Crystal record: YIn3Ir4O14 (R-3m)

YIn3Ir4O14 was modelled from Y2Ir2O7 (Fd-3m) by replacing 75% of the Y by In in an ordered pattern.

Method
The geometry is from PBEsol (420 eV cutoff) under symmetry constraints. Values from the hybrid HSE06 and the machine-learned potential SevenNet-l3i5 follow a separate relaxation.

Computing times, on virtual CPUs of a shared AMD EPYC server
Method | k-points | One run
PBEsol | 6×6×6 | 2.3 min on 1 CPU
r2SCAN | 6×6×6 | 64 s on 2 CPUs
HSE06 | 6×6×6 | 86 s on 16 CPUs
SevenNet-l3i5 | n/a | under 1 s on 1 CPU
One run is the wall time to compute the 22-atom cell from scratch, at fixed geometry with those k-points, plus any analysis of its bands, orbitals and charges, which differs between methods.

HSE06 tends to make a metal's bands too wide and its moments too large, so a GGA is often nearer to measurement. The density of states is a broadened average over interpolated bands, and can be 20% or more from the value at the Fermi level itself. The spins were started parallel, and another order may lie lower.

Structure
{"space_group": "R-3m (No. 166, hexagonal axes)", "abc_angstrom": [7.035, 7.035, 17.63], "angles": [90, 90, 120], "sites": [["O", "6c", 0, 0, 0.1268], ["O", "18h", 0.3886, 0.1943, 0.0323], ["O", "18h", 0.0541, 0.527, 0.1113], ["In", "9d", 0, 0.5, 0.5], ["Y", "3a", 0, 0, 0], ["Ir", "9e", 0, 0.5, 0], ["Ir", "3b", 0, 0, 0.5]]}

Stability
At 0 K, PBEsol finds no imaginary vibration at the zone centre. Its PBEsol energy of mixing from Y2Ir2O7 and In2Ir2O7 in the Fd-3m structure is −3 meV/atom.

Properties
Property | Method and value
Formation energy (eV/atom) | PBEsol gives −1.440, SevenNet-l3i5 gives −1.380
Spin moment per atom (μB) | PBEsol gives 0.03, HSE06 gives 0.09
Volume per atom (Å³) | PBEsol gives 11.45, SevenNet-l3i5 gives 11.89
Bulk modulus (GPa) | PBEsol gives 204, SevenNet-l3i5 gives 186
Density of states within 0.4 eV of E_F (states/eV per atom) | PBEsol gives 0.53, HSE06 gives 0.15

It has no band gap in PBEsol, and the states at the Fermi level are mainly Ir d and O p. It has none in HSE06 either.